Relaxed structures: GeSb2SeTe3

In GeSb2SeTe3, one Te atom in 12 (next to 3 Sb) was replaced by P, As or Bi. All runs used one cell of 28 atoms, in which the atoms and the lattice relaxed.

GeSb2SeTe3 (R3m), relaxed in rev-vdW-DF2 (VASP):
{"group": "R3m", "cell": {"a": 4.219, "c": 40.712}, "sites": [["Ge", "3a", 0, 0, 0.5708], ["Sb", "3a", 0, 0, 0.0016], ["Sb", "3a", 0, 0, 0.4232], ["Se", "3a", 0, 0, 0.7116], ["Te", "3a", 0, 0, 0.1327], ["Te", "3a", 0, 0, 0.2914], ["Te", "3a", 0, 0, 0.8687]]}

P substituting for Te (next to 3 Sb) in GeSb2SeTe3 (R3m), 1 in 12, relaxed in rev-vdW-DF2 (VASP):
{"group": "R3m", "cell": {"a": 8.34, "c": 40.644}, "sites": [["Ge", "3a", 0, 0, 0.568], ["Ge", "9b", 0.1687, 0.3373, 0.9039], ["P", "3a", 0, 0, 0.1287], ["Sb", "3a", 0, 0, 0.4242], ["Sb", "3a", 0, 0, 0.9998], ["Sb", "9b", 0.1687, 0.3375, 0.3361], ["Sb", "9b", 0.1775, 0.3551, 0.7603], ["Se", "3a", 0, 0, 0.7103], ["Se", "9b", 0.0004, 0.5002, 0.7117], ["Te", "3a", 0, 0, 0.2907], ["Te", "3a", 0, 0, 0.8685], ["Te", "9b", 0.0025, 0.5012, 0.1347], ["Te", "9b", 0.0029, 0.5015, 0.2901], ["Te", "9b", 0.0052, 0.5026, 0.8665]]}

As substituting for Te (next to 3 Sb) in GeSb2SeTe3 (R3m), 1 in 12, relaxed in rev-vdW-DF2 (VASP):
{"group": "R3m", "cell": {"a": 8.358, "c": 40.604}, "sites": [["As", "3a", 0, 0, 0.1319], ["Ge", "3a", 0, 0, 0.5681], ["Ge", "9b", 0.1684, 0.3367, 0.9039], ["Sb", "3a", 0, 0, 0.4235], ["Sb", "3a", 0, 0, 0.9997], ["Sb", "9b", 0.1684, 0.3367, 0.336], ["Sb", "9b", 0.175, 0.3501, 0.7602], ["Se", "3a", 0, 0, 0.7099], ["Se", "9b", 0.1667, 0.3334, 0.0448], ["Te", "3a", 0, 0, 0.2906], ["Te", "3a", 0, 0, 0.8683], ["Te", "9b", 0.0021, 0.501, 0.1344], ["Te", "9b", 0.0027, 0.5013, 0.2901], ["Te", "9b", 0.0046, 0.5023, 0.8665]]}

Bi substituting for Te (next to 3 Sb) in GeSb2SeTe3 (R3m), 1 in 12, relaxed in rev-vdW-DF2 (VASP):
{"group": "R3m", "cell": {"a": 8.411, "c": 40.749}, "sites": [["Bi", "3a", 0, 0, 0.3622], ["Ge", "3a", 0, 0, 0.9298], ["Ge", "9b", 0.0011, 0.5005, 0.9287], ["Sb", "3a", 0, 0, 0.078], ["Sb", "3a", 0, 0, 0.5002], ["Sb", "9b", 0.0021, 0.501, 0.4978], ["Sb", "9b", 0.0067, 0.5034, 0.0745], ["Se", "3a", 0, 0, 0.7915], ["Se", "9b", 0.0009, 0.5005, 0.7893], ["Te", "3a", 0, 0, 0.2096], ["Te", "3a", 0, 0, 0.6314], ["Te", "9b", 0.1668, 0.3336, 0.9651], ["Te", "9b", 0.167, 0.3339, 0.7006], ["Te", "9b", 0.1676, 0.3351, 0.5431]]}
